Monoclinic Sn2Si3Ge5 from first principles

The starting structure is that of SiGe (F-43m), with 2/5 of the Si replaced by Sn in one ordered arrangement.

How was it computed?
The geometry is from PBEsol (VASP, 500 eV cutoff) under symmetry constraints. Single-point runs followed with the hybrid HSE06 (VASP). Values from the machine-learned potential PET-OMat-S follow a separate relaxation.

Computing times, on virtual CPUs of a shared server
Method | k-points | One run
PBEsol (VASP) | 5×5×4 | not given
GLLB-SC (GPAW) | 5×5×4 | 3.8 min on 2 CPUs
HSE06 (VASP) | 3×3×2 | not given
PET-OMat-S | n/a | under 1 s on 1 CPU
One run is the wall time to compute the 10-atom cell from scratch, at fixed geometry with those k-points, plus any analysis of its bands, orbitals and charges, which differs between methods.

The HSE06 k-mesh misses a band edge, which was reached by a step of 0.13 eV along the PBEsol bands.

Where are the atoms?
The crystal is monoclinic (C2). Its primitive cell in POSCAR format:
Sn2Si3Ge5
1.0
-0.0247 2.8798 -6.4418
-0.0247 -2.8798 -6.4418
-6.385 0 6.4414
Si Ge Sn
3 5 2
Direct
0.2022 0.7978 0
0.8054 0.4055 0.4013
0.5945 0.1946 0.5987
0.5323 0.6305 0.8864
0.3695 0.4677 0.1136
0.1629 0.222 0.3045
0.9056 0.0944 0.5
0.778 0.8371 0.6955
0.3988 0.9993 0.7939
0.0007 0.6012 0.2061

Si has 4 Ge at 2.40 to 2.42 Å; Sn has 4 Ge at 2.62 to 2.63 Å.

What does the calculation predict?
Property | Method and value
Band gap (eV) | PBEsol gives 0.43, HSE06 gives 1.03
Formation energy (eV/atom) | PBEsol gives 0.036, PET-OMat-S gives 0.048
Volume per atom (Å³) | PBEsol gives 23.78, PET-OMat-S gives 24.72
Bulk modulus (GPa) | PET-OMat-S gives 58
Harmonic-mean hole mass (m_e) | PBEsol gives 0.10
Highest TO phonon at Γ (cm⁻¹) | PBEsol gives 389, PET-OMat-S gives 375

In PBEsol the gap is indirect.

What is known of its stability?
At 0 K, PBEsol finds no imaginary vibration at the zone centre. In PBEsol it is unstable against its elements.